Relaxed structures: Ga4Al3As7

The Al and Ga atoms of Ga4Al3As7 were arranged in different patterns on the sites that they share. All patterns used one cell of 14 atoms with 7 of these sites, and the atoms and the lattice relaxed.

Ga4Al3As7 (Cm), Cm order with 48% unlike pairs, relaxed in r2SCAN (VASP):
{"group": "Cm", "cell": {"a": 17.465, "b": 4.014, "c": 9.821, "beta": 111.96}, "sites": [["Al", "2a", 0.143, 0, 0.429], ["Al", "2a", 0.2146, 0.5, 0.1434], ["Al", "2a", 0.2859, 0, 0.8573], ["As", "2a", 0.0002, 0, 0.2501], ["As", "2a", 0.0716, 0.5, 0.9647], ["As", "2a", 0.1429, 0, 0.6788], ["As", "2a", 0.214, 0.5, 0.3928], ["As", "2a", 0.2854, 0, 0.1068], ["As", "2a", 0.3569, 0.5, 0.8212], ["As", "2a", 0.4286, 0, 0.5354], ["Ga", "2a", 0.0712, 0.5, 0.7143], ["Ga", "2a", 0.3573, 0.5, 0.5713], ["Ga", "2a", 0.4285, 0, 0.2852], ["Ga", "2a", 0.4998, 0.5, 0.9996]]}

Ga4Al3As7 (Cm), Cm order with 48% unlike pairs, relaxed in PBE (GPAW):
{"group": "Cm", "cell": {"a": 17.713, "b": 4.074, "c": 9.964, "beta": 111.95}, "sites": [["Al", "2a", 0.1431, 0, 0.4284], ["Al", "2a", 0.2146, 0.5, 0.1432], ["Al", "2a", 0.2858, 0, 0.8577], ["As", "2a", 0.0006, 0, 0.2508], ["As", "2a", 0.0722, 0.5, 0.9648], ["As", "2a", 0.1437, 0, 0.6779], ["As", "2a", 0.2135, 0.5, 0.3917], ["As", "2a", 0.2849, 0, 0.1064], ["As", "2a", 0.3563, 0.5, 0.8222], ["As", "2a", 0.4285, 0, 0.5359], ["Ga", "2a", 0.0717, 0.5, 0.7141], ["Ga", "2a", 0.3569, 0.5, 0.5718], ["Ga", "2a", 0.4284, 0, 0.2854], ["Ga", "2a", 0.5, 0.5, 0.9996]]}

Ga4Al3As7 (Cm), Cm order with 52% unlike pairs, relaxed in r2SCAN (VASP):
{"group": "Cm", "cell": {"a": 17.464, "b": 4.014, "c": 9.821, "beta": 111.94}, "sites": [["Al", "2a", 0.0001, 0, 0.0002], ["Al", "2a", 0.1428, 0, 0.4291], ["Al", "2a", 0.2859, 0, 0.8575], ["As", "2a", 0.0001, 0, 0.2503], ["As", "2a", 0.0714, 0.5, 0.9651], ["As", "2a", 0.1431, 0, 0.6791], ["As", "2a", 0.214, 0.5, 0.3936], ["As", "2a", 0.2859, 0, 0.1076], ["As", "2a", 0.3572, 0.5, 0.822], ["As", "2a", 0.4287, 0, 0.5365], ["Ga", "2a", 0.0716, 0.5, 0.715], ["Ga", "2a", 0.2145, 0.5, 0.1439], ["Ga", "2a", 0.3572, 0.5, 0.5714], ["Ga", "2a", 0.4285, 0, 0.2866]]}

Ga4Al3As7 (Cm), Cm order with 52% unlike pairs, relaxed in PBE (GPAW):
{"group": "Cm", "cell": {"a": 17.711, "b": 4.074, "c": 9.962, "beta": 111.93}, "sites": [["Al", "2a", 0.1429, 0, 0.4292], ["Al", "2a", 0.286, 0, 0.8575], ["Al", "2a", 0.5, 0.5, 0.0002], ["As", "2a", 0.0008, 0, 0.2501], ["As", "2a", 0.0707, 0.5, 0.9651], ["As", "2a", 0.1438, 0, 0.6789], ["As", "2a", 0.2136, 0.5, 0.3939], ["As", "2a", 0.2857, 0, 0.1065], ["As", "2a", 0.3572, 0.5, 0.8234], ["As", "2a", 0.4287, 0, 0.5362], ["Ga", "2a", 0.0718, 0.5, 0.7151], ["Ga", "2a", 0.2142, 0.5, 0.1436], ["Ga", "2a", 0.3571, 0.5, 0.5722], ["Ga", "2a", 0.4287, 0, 0.2859]]}

Ga4Al3As7 (Cm), Cm order with 43% unlike pairs, relaxed in r2SCAN (VASP):
{"group": "Cm", "cell": {"a": 17.471, "b": 4.014, "c": 9.82, "beta": 111.97}, "sites": [["Al", "2a", 0.0002, 0, 0.9999], ["Al", "2a", 0.2147, 0.5, 0.1434], ["Al", "2a", 0.2861, 0, 0.8577], ["As", "2a", 0.0001, 0, 0.2502], ["As", "2a", 0.0717, 0.5, 0.9652], ["As", "2a", 0.143, 0, 0.6796], ["As", "2a", 0.2141, 0.5, 0.3931], ["As", "2a", 0.2858, 0, 0.1078], ["As", "2a", 0.3572, 0.5, 0.8222], ["As", "2a", 0.4284, 0, 0.5363], ["Ga", "2a", 0.0713, 0.5, 0.7142], ["Ga", "2a", 0.1428, 0, 0.4297], ["Ga", "2a", 0.3569, 0.5, 0.5717], ["Ga", "2a", 0.4289, 0, 0.287]]}

Ga4Al3As7 (Cm), Cm order with 43% unlike pairs, relaxed in PBE (GPAW):
{"group": "Cm", "cell": {"a": 17.719, "b": 4.073, "c": 9.962, "beta": 111.96}, "sites": [["Al", "2a", 0.0001, 0, 0], ["Al", "2a", 0.2142, 0.5, 0.1428], ["Al", "2a", 0.2863, 0, 0.8583], ["As", "2a", 0.0713, 0.5, 0.9661], ["As", "2a", 0.1439, 0, 0.6801], ["As", "2a", 0.2143, 0.5, 0.3921], ["As", "2a", 0.2848, 0, 0.1067], ["As", "2a", 0.3572, 0.5, 0.8235], ["As", "2a", 0.4288, 0, 0.5365], ["As", "2a", 0.4999, 0.5, 0.2492], ["Ga", "2a", 0.0719, 0.5, 0.7152], ["Ga", "2a", 0.1429, 0, 0.429], ["Ga", "2a", 0.3572, 0.5, 0.5724], ["Ga", "2a", 0.4284, 0, 0.2859]]}
